Relaxed structures: Ga3Al3N5As

In Ga3Al3N5As, every As atom was replaced by P or Sb. Each began in the structure of Ga3Al3N5As, and the atoms and the lattice relaxed within its symmetry.

Ga3Al3N5As (Pmm2), relaxed in PBEsol (VASP):
{"group": "Pmm2", "cell": {"a": 3.257, "b": 3.262, "c": 14.028}, "sites": [["Al", "1a", 0, 0, 0.3121], ["Al", "1a", 0, 0, 0.7088], ["Al", "1d", 0.5, 0.5, 0.8533], ["As", "1b", 0, 0.5, 0.5844], ["Ga", "1a", 0, 0, 0.0051], ["Ga", "1d", 0.5, 0.5, 0.161], ["Ga", "1d", 0.5, 0.5, 0.4622], ["N", "1b", 0, 0.5, 0.2402], ["N", "1b", 0, 0.5, 0.9258], ["N", "1c", 0.5, 0, 0.083], ["N", "1c", 0.5, 0, 0.3843], ["N", "1c", 0.5, 0, 0.7799]]}

Ga3Al3N5P (Pmm2), relaxed in PBEsol (VASP):
{"group": "Pmm2", "cell": {"a": 3.264, "b": 3.265, "c": 13.698}, "sites": [["Al", "1a", 0, 0, 0.3169], ["Al", "1a", 0, 0, 0.6994], ["Al", "1d", 0.5, 0.5, 0.8494], ["Ga", "1a", 0, 0, 0.0034], ["Ga", "1d", 0.5, 0.5, 0.163], ["Ga", "1d", 0.5, 0.5, 0.4713], ["N", "1b", 0, 0.5, 0.2431], ["N", "1b", 0, 0.5, 0.9224], ["N", "1c", 0.5, 0, 0.0827], ["N", "1c", 0.5, 0, 0.3896], ["N", "1c", 0.5, 0, 0.7747], ["P", "1b", 0, 0.5, 0.5843]]}

Ga3Al3N5Sb (Pmm2), unstable to distortion according to a learned potential, relaxed in PBEsol (VASP):
{"group": "Pmm2", "cell": {"a": 3.116, "b": 3.145, "c": 16.888}, "sites": [["Al", "1a", 0, 0, 0.2793], ["Al", "1a", 0, 0, 0.7528], ["Al", "1d", 0.5, 0.5, 0.8809], ["Ga", "1a", 0, 0, 0.0125], ["Ga", "1d", 0.5, 0.5, 0.148], ["Ga", "1d", 0.5, 0.5, 0.4144], ["N", "1b", 0, 0.5, 0.2152], ["N", "1b", 0, 0.5, 0.9432], ["N", "1c", 0.5, 0, 0.0793], ["N", "1c", 0.5, 0, 0.3414], ["N", "1c", 0.5, 0, 0.8164], ["Sb", "1b", 0, 0.5, 0.6165]]}
